Relaxed structures: CrNbC2

In CrNbC2, every Cr atom was replaced by Ti or W. Each began in the structure of CrNbC2, and the atoms and the lattice relaxed within its symmetry.

WNbC2 (R-3m), held on the lattice of CrNbC2, relaxed in PBE (VASP):
{"group": "R-3m", "cell": {"a": 3.102, "c": 14.466}, "sites": [["C", "6c", 0, 0, 0.2482], ["Nb", "3a", 0, 0, 0], ["W", "3b", 0, 0, 0.5]]}
